Computed properties of Cu2BiSbS2Cl4 (Amm2)

This crystal was modelled from CuBiSF2 (Cmcm) by replacing 50% of the Bi by Sb in an ordered pattern, then replacing F by Cl.

Method
The geometry is from r2SCAN (VASP, 520 eV cutoff) under symmetry constraints. Single-point runs followed with the hybrid HSE06 (VASP). Values from PBEsol (GPAW) follow a separate relaxation.

Computing times, on virtual CPUs of a shared Intel Xeon server
Method | k-points | One run
r2SCAN (VASP) | 6×6×3 | not given
PBEsol (GPAW) | 6×6×3 | 3.7 min on 2 CPUs
rSCAN (GPAW) | 6×6×3 | 8 min on 4 CPUs
B3PW91 (VASP) | 3×3×2 | not given
HSE06 (VASP) | 8×8×4 | not given
One run is the wall time to compute the 10-atom cell from scratch, at fixed geometry with those k-points, plus any analysis of its bands, orbitals and charges, which differs between methods. HSE06 (VASP) takes its exact exchange from every second k-point along each axis.

Spin-orbit coupling is left out of the properties listed below, though the crystal holds Bi and Sb. The formation energy's elemental references include the S8 molecule. Optical values are for the mean permittivity over polarisations, from direct transitions, broadened by 0.1 eV or more, and lack excitons, local fields and phonons. They have a k-mesh of their own (10×10×6), which can leave them a few per cent off. For HSE06 they come from the transitions of r2SCAN, all moved by the difference between the direct gaps, which can jump by a few tenths of an eV where that gap changes its k-point or its bands. The onset of absorption is not the band gap. In tests on known crystals, it was typically 23% too low in PBEsol and 8% too low in r2SCAN, but 9% too high with the hybrid HSE06. In tests on transparent crystals, the index at 589 nm was typically 11% too high in PBEsol and 6% too high in r2SCAN, and 3 or 4% off with the hybrid HSE06.

Structure
data_Cu2BiSbS2Cl4
_symmetry_space_group_name_H-M 'Amm2'
_symmetry_Int_Tables_number 38
_cell_length_a 8.457
_cell_length_b 3.937
_cell_length_c 13.179
_cell_angle_alpha 90
_cell_angle_beta 90
_cell_angle_gamma 90
loop_
_atom_site_label
_atom_site_fract_x
_atom_site_fract_y
_atom_site_fract_z
Cl1 0.1929 0 0.3419
Cl2 0.3118 0 0.6356
S1 0.5 0 0.9374
S2 0 0 0.0588
Cu1 0.2697 0 0.0222
Sb1 0.5 0 0.308
Bi1 0 0 0.6965

Properties
Property | r2SCAN | HSE06 | PBEsol
Band gap (eV) | 0.59 | 1.34 | 0.52
Formation energy (eV/atom) | −0.678 | n/a | −0.606
Volume per atom (Å³) | 21.94 | n/a | 20.91
Onset of strong absorption (10 per μm), in eV | 1.81 | 2.37 | 1.53
Reflectance at 589 nm (%) | 27.4 | 25.6 | 32.6

In r2SCAN the gap is indirect. The hybrid B3PW91 in the program VASP disagrees on the band gap, giving 1.70 eV.

Stability
At 0 K, the machine-learned potential PET-MAD-S 1.6 finds no imaginary vibration in a supercell of 80 atoms.